Relaxed structures: LuBi

The outermost plane of Bi on both faces of a (001) film of LuBi was replaced by P, As or Sb. The film has 8 atoms in its cell. They relaxed, at the in-plane lattice that an earlier step gave it.

A (001) film of LuBi, about 12 Å thick, relaxed in PBE (VASP):
8
Lattice="4.3967 0 0 0 4.3967 0 0 0 22.3268" pbc="T T F"
Bi 2.198 2.198 6.284
Lu 0 0 6.706
Lu 2.198 2.198 9.469
Bi 0 0 9.725
Bi 2.198 2.198 12.602
Lu 0 0 12.858
Lu 2.198 2.198 15.621
Bi 0 0 16.043

A (001) film of LuBi, about 12 Å thick, with P for the outermost Bi, relaxed in PBE (VASP):
8
Lattice="4.3967 0 0 0 4.3967 0 0 0 22.7407" pbc="T T F"
P 2.198 2.198 6.852
Lu 0 0 7.015
Lu 2.198 2.198 9.53
Bi 0 0 9.997
Bi 2.198 2.198 12.743
Lu 0 0 13.21
Lu 2.198 2.198 15.725
P 0 0 15.889

A (001) film of LuBi, about 12 Å thick, with As for the outermost Bi, relaxed in PBE (VASP):
8
Lattice="4.3967 0 0 0 4.3967 0 0 0 22.7407" pbc="T T F"
As 2.198 2.198 6.776
Lu 0 0 6.976
Lu 2.198 2.198 9.579
Bi 0 0 9.973
Bi 2.198 2.198 12.768
Lu 0 0 13.161
Lu 2.198 2.198 15.765
As 0 0 15.964

A (001) film of LuBi, about 12 Å thick, with Sb for the outermost Bi, relaxed in PBE (VASP):
8
Lattice="4.3967 0 0 0 4.3967 0 0 0 22.7407" pbc="T T F"
Sb 2.198 2.198 6.594
Lu 0 0 6.905
Lu 2.198 2.198 9.672
Bi 0 0 9.927
Bi 2.198 2.198 12.813
Lu 0 0 13.069
Lu 2.198 2.198 15.836
Sb 0 0 16.146
